Relaxed structures: AuCu5I6

Biaxial strain was applied to AuCu5I6 in the (11-20) plane. Positive strain is tensile. The atoms and the rest of the lattice relaxed, so that the only stress is the imposed one.

AuCu5I6 (P3m1), -2% biaxial strain in the (11-20) plane, relaxed in PBEsol (GPAW):
{"group": "Cm", "cell": {"a": 7.207, "b": 4.349, "c": 20.792, "beta": 90.0}, "sites": [["Au", "2a", 0.0061, 0, 0.6181], ["Cu", "2a", 0.1645, 0.5, 0.4511], ["Cu", "2a", 0.1662, 0.5, 0.8013], ["Cu", "2a", 0.1667, 0.5, 0.126], ["Cu", "2a", 0.4991, 0.5, 0.2885], ["Cu", "2a", 0.4995, 0.5, 0.9634], ["I", "2a", 0.0046, 0, 0.4893], ["I", "2a", 0.0066, 0, 0.8398], ["I", "2a", 0.0069, 0, 0.1648], ["I", "2a", 0.1589, 0.5, 0.3273], ["I", "2a", 0.1594, 0.5, 0.0023], ["I", "2a", 0.1614, 0.5, 0.6783]]}

AuCu5I6 (P3m1), -1% biaxial strain in the (11-20) plane, relaxed in PBEsol (GPAW):
{"group": "Cm", "cell": {"a": 7.281, "b": 4.296, "c": 21.004, "beta": 90.0}, "sites": [["Au", "2a", 0.003, 0, 0.6175], ["Cu", "2a", 0, 0, 0.963], ["Cu", "2a", 0.1656, 0.5, 0.4506], ["Cu", "2a", 0.166, 0.5, 0.8008], ["Cu", "2a", 0.1664, 0.5, 0.1255], ["Cu", "2a", 0.4999, 0.5, 0.288], ["I", "2a", 0.0023, 0, 0.4898], ["I", "2a", 0.0028, 0, 0.8402], ["I", "2a", 0.0031, 0, 0.1653], ["I", "2a", 0.1632, 0.5, 0.3278], ["I", "2a", 0.1634, 0.5, 0.0028], ["I", "2a", 0.1641, 0.5, 0.6787]]}

AuCu5I6 (P3m1), +1% biaxial strain in the (11-20) plane, relaxed in PBEsol (GPAW):
{"group": "Cm", "cell": {"a": 7.428, "b": 4.199, "c": 21.428, "beta": 90.0}, "sites": [["Au", "2a", 0.0028, 0, 0.3833], ["Cu", "2a", 0.0004, 0, 0.0379], ["Cu", "2a", 0.0006, 0, 0.7127], ["Cu", "2a", 0.3321, 0, 0.2003], ["Cu", "2a", 0.3324, 0, 0.5501], ["Cu", "2a", 0.3327, 0, 0.8753], ["I", "2a", 0.0021, 0, 0.5092], ["I", "2a", 0.0021, 0, 0.159], ["I", "2a", 0.0026, 0, 0.8339], ["I", "2a", 0.3305, 0, 0.9964], ["I", "2a", 0.3307, 0, 0.6713], ["I", "2a", 0.3309, 0, 0.3208]]}

AuCu5I6 (P3m1), +2% biaxial strain in the (11-20) plane, relaxed in PBEsol (GPAW):
{"group": "Cm", "cell": {"a": 7.501, "b": 4.154, "c": 21.641, "beta": 90.0}, "sites": [["Au", "2a", 0.0067, 0, 0.3837], ["Cu", "2a", 0.001, 0, 0.0383], ["Cu", "2a", 0.0011, 0, 0.7131], ["Cu", "2a", 0.3308, 0, 0.5504], ["Cu", "2a", 0.3309, 0, 0.2007], ["Cu", "2a", 0.3316, 0, 0.8756], ["I", "2a", 0.0036, 0, 0.5087], ["I", "2a", 0.004, 0, 0.1586], ["I", "2a", 0.0045, 0, 0.8335], ["I", "2a", 0.3281, 0, 0.996], ["I", "2a", 0.3281, 0, 0.6709], ["I", "2a", 0.3295, 0, 0.3205]]}

AuCu5I6 (P3m1), +2% biaxial strain in the (11-20) plane, other dimensions held, relaxed in PBEsol (GPAW):
{"group": "Cm", "cell": {"a": 7.501, "b": 4.246, "c": 21.641, "beta": 90.0}, "sites": [["Au", "2a", 0.0029, 0, 0.3828], ["Cu", "2a", 0.0002, 0, 0.0381], ["Cu", "2a", 0.0004, 0, 0.7126], ["Cu", "2a", 0.3322, 0, 0.2007], ["Cu", "2a", 0.3325, 0, 0.5498], ["Cu", "2a", 0.3328, 0, 0.8753], ["I", "2a", 0.0019, 0, 0.1593], ["I", "2a", 0.002, 0, 0.5087], ["I", "2a", 0.0022, 0, 0.8338], ["I", "2a", 0.3308, 0, 0.9966], ["I", "2a", 0.3309, 0, 0.6711], ["I", "2a", 0.3312, 0, 0.3213]]}
